Relaxed structures: Pb3SnS4

Films of Pb3SnS4 with (010) faces were cut to different thicknesses. Each has the bulk's composition, and bare surfaces. Indices refer to the conventional cell of the ordered crystal (C2/m). On the cubic axes of the simpler crystal in which Sn and Pb aren't told apart, (010) is of the type {110}. The in-plane lattice was held at the bulk's, and all atoms relaxed.

The (010) surface of Pb3SnS4 (C2/m), 4.1 Å film, relaxed in r2SCAN:
16
Lattice="7.2729 0.0002 0 -2.4293 13.7036 0 0 0 15.0709" pbc="T T F"
Pb 0 0 6.441
Pb 4.854 3.503 6.483
Pb -0.01 10.201 6.483
Sn 2.422 6.852 6.564
S 2.473 1.649 6.863
S 0.02 5.138 6.93
S 4.824 8.566 6.93
S 2.371 12.055 6.863
S 6.038 1.714 8.141
S -1.195 11.989 8.141
S 3.586 5.203 8.208
S 1.258 8.5 8.208
Sn 3.636 0 8.507
Pb 1.205 3.349 8.588
Pb -1.215 6.852 8.63
Pb 3.639 10.355 8.588

The (010) surface of Pb3SnS4 (C2/m), 4.1 Å film, relaxed in PBEsol:
16
Lattice="7.1786 -0.0004 0 -2.3989 13.5255 0 0 0 15.0709" pbc="T T F"
Pb 0 0 6.454
Pb 4.783 3.454 6.502
Pb -0.004 10.071 6.502
Sn 2.39 6.763 6.584
S 2.438 1.635 6.826
S 2.341 11.89 6.826
S 0.026 5.077 6.905
S 4.754 8.448 6.905
S 5.954 1.686 8.166
S 3.541 5.127 8.245
S 1.239 8.398 8.245
S -1.174 11.84 8.166
Sn 3.589 0 8.487
Pb 1.196 3.308 8.569
Pb -1.199 6.763 8.617
Pb 3.584 10.217 8.569

The (010) surface of Pb3SnS4 (C2/m), 6.2 Å film, relaxed in r2SCAN:
24
Lattice="7.2729 0.0002 0 -2.4293 13.7036 0 0 0 17.1418" pbc="T T F"
Pb 5.236 3.58 6.522
Pb -0.392 10.123 6.522
Pb 0 0 6.574
S 0.079 5.119 6.568
Sn 2.422 6.852 6.632
S 4.764 8.584 6.568
S 2.534 1.387 6.78
S 2.309 12.316 6.78
Sn 3.636 0 8.571
S 5.997 1.722 8.571
Pb 1.404 3.289 8.571
S 3.561 5.295 8.571
Pb -1.215 6.852 8.571
S 1.283 8.409 8.571
Pb 3.439 10.415 8.571
S -1.153 11.982 8.571
S 2.534 1.387 10.362
S 2.309 12.316 10.362
Sn 2.422 6.852 10.51
Pb 0 0 10.568
Pb 5.236 3.58 10.62
S 0.079 5.119 10.574
S 4.764 8.584 10.574
Pb -0.392 10.123 10.62

The (010) surface of Pb3SnS4 (C2/m), 6.2 Å film, relaxed in PBEsol:
24
Lattice="7.1786 -0.0004 0 -2.3989 13.5255 0 0 0 17.1418" pbc="T T F"
Pb 0 0 6.61
Pb 5.058 3.552 6.563
S 0.085 5.067 6.58
Sn 2.39 6.763 6.642
S 4.695 8.458 6.58
Pb -0.278 9.973 6.563
S 2.517 1.412 6.774
S 2.263 12.113 6.774
Sn 3.589 0 8.571
S 5.89 1.691 8.571
Pb 1.316 3.273 8.571
S 3.55 5.146 8.571
Pb -1.199 6.763 8.571
S 1.23 8.379 8.571
Pb 3.464 10.253 8.571
S -1.11 11.834 8.571
S 2.517 1.412 10.368
S 2.263 12.113 10.368
Pb 0 0 10.532
Sn 2.39 6.763 10.5
Pb 5.058 3.552 10.579
S 0.085 5.067 10.562
S 4.695 8.458 10.562
Pb -0.278 9.973 10.579

The (010) surface of Pb3SnS4 (C2/m), 8.3 Å film, relaxed in r2SCAN:
32
Lattice="7.2729 0.0002 0 -2.4293 13.7036 0 0 0 19.2128" pbc="T T F"
Pb 0 0 6.343
Pb 4.926 3.473 6.293
Pb -0.083 10.231 6.293
Sn 2.422 6.852 6.361
S 2.482 1.64 6.637
S 2.361 12.063 6.637
S 0.045 5.135 6.683
S 4.798 8.568 6.683
S 3.631 5.173 7.987
S 1.213 8.531 7.987
S 6.057 1.729 8.071
S -1.213 11.975 8.071
Sn 3.636 0 8.288
Pb 1.262 3.402 8.4
Pb -1.215 6.852 8.427
Pb 3.582 10.302 8.4
Pb 0 0 10.785
Pb 4.797 3.45 10.813
Pb 0.047 10.253 10.813
Sn 2.422 6.852 10.924
S 0.002 5.123 11.142
S 4.842 8.58 11.142
S 2.427 1.679 11.225
S 2.416 12.025 11.225
S 6.013 1.717 12.53
S -1.169 11.987 12.53
S 3.576 5.212 12.575
S 1.268 8.492 12.575
Sn 3.636 0 12.851
Pb 1.132 3.379 12.92
Pb -1.215 6.852 12.87
Pb 3.712 10.324 12.92

The (010) surface of Pb3SnS4 (C2/m), 8.3 Å film, relaxed in PBEsol:
32
Lattice="7.1786 -0.0004 0 -2.3989 13.5255 0 0 0 19.2128" pbc="T T F"
Pb 0 0 6.444
Pb 4.819 3.426 6.416
Pb -0.039 10.099 6.416
Sn 2.39 6.763 6.502
S 2.442 1.628 6.696
S 0.036 5.078 6.705
S 4.743 8.447 6.705
S 2.338 11.897 6.696
S 5.958 1.697 8.187
S 3.571 5.101 8.164
S 1.209 8.424 8.164
S -1.178 11.828 8.187
Sn 3.589 0 8.38
Pb 1.215 3.36 8.458
Pb -1.199 6.763 8.472
Pb 3.565 10.165 8.458
Pb 0 0 10.741
Pb 4.765 3.402 10.755
Sn 2.39 6.763 10.833
Pb 0.015 10.123 10.755
S 2.409 1.661 11.049
S 0.021 5.065 11.026
S 4.758 8.46 11.026
S 2.371 11.864 11.049
S 5.943 1.684 12.508
S 3.538 5.135 12.517
S 1.242 8.39 12.517
S -1.163 11.841 12.508
Sn 3.589 0 12.711
Pb 1.16 3.336 12.797
Pb -1.199 6.763 12.769
Pb 3.62 10.189 12.797

The (010) surface of Pb3SnS4 (C2/m), 10.4 Å film, relaxed in r2SCAN:
40
Lattice="7.2729 0.0002 0 -2.4293 13.7036 0 0 0 21.2837" pbc="T T F"
Pb 0 0 6.518
Pb 5.049 3.614 6.497
Pb -0.205 10.089 6.497
S 2.421 1.572 6.619
S 0.011 5.132 6.551
Sn 2.422 6.852 6.578
S 4.833 8.572 6.551
S 2.422 12.132 6.619
Sn 3.636 0 8.301
S 3.589 5.229 8.347
S 1.254 8.475 8.347
S 6.025 1.747 8.418
S -1.181 11.957 8.418
Pb 1.26 3.372 8.458
Pb -1.215 6.852 8.543
Pb 3.583 10.332 8.458
Pb 0 0 10.642
S 2.451 1.734 10.642
Pb 4.785 3.295 10.642
S 0.092 5.204 10.642
Sn 2.422 6.852 10.642
S 4.751 8.499 10.642
Pb 0.059 10.409 10.642
S 2.393 11.97 10.642
Pb -1.215 6.852 12.74
Pb 1.26 3.372 12.826
Pb 3.583 10.332 12.826
S 6.025 1.747 12.866
S 3.589 5.229 12.936
S 1.254 8.475 12.936
S -1.181 11.957 12.866
Sn 3.636 0 12.983
S 2.421 1.572 14.665
S 0.011 5.132 14.732
Sn 2.422 6.852 14.705
S 4.833 8.572 14.732
S 2.422 12.132 14.665
Pb 0 0 14.765
Pb 5.049 3.614 14.787
Pb -0.205 10.089 14.787

The (010) surface of Pb3SnS4 (C2/m), 10.4 Å film, relaxed in PBEsol:
40
Lattice="7.1786 -0.0004 0 -2.3989 13.5255 0 0 0 21.2837" pbc="T T F"
Pb 0 0 6.59
Pb 4.838 3.462 6.579
S 0.03 5.06 6.602
Sn 2.39 6.763 6.64
S 4.749 8.465 6.602
Pb -0.059 10.063 6.579
S 2.44 1.596 6.67
S 2.34 11.929 6.67
Sn 3.589 0 8.436
S 3.539 5.129 8.447
S 1.24 8.396 8.447
S 5.935 1.693 8.459
Pb 1.197 3.353 8.503
Pb -1.199 6.763 8.5
Pb 3.583 10.172 8.503
S -1.156 11.832 8.459
Pb 0 0 10.642
S 2.449 1.652 10.642
Pb 4.745 3.353 10.642
S 0.07 5.116 10.642
Sn 2.39 6.763 10.642
S 4.71 8.409 10.642
Pb 0.035 10.172 10.642
S 2.331 11.873 10.642
Sn 3.589 0 12.848
S 5.935 1.693 12.824
Pb 1.197 3.353 12.781
S 3.539 5.129 12.837
Pb -1.199 6.763 12.783
S 1.24 8.396 12.837
Pb 3.583 10.172 12.781
S -1.156 11.832 12.824
S 2.44 1.596 14.613
Sn 2.39 6.763 14.644
S 2.34 11.929 14.613
Pb 0 0 14.694
Pb 4.838 3.462 14.705
S 0.03 5.06 14.682
S 4.749 8.465 14.682
Pb -0.059 10.063 14.705
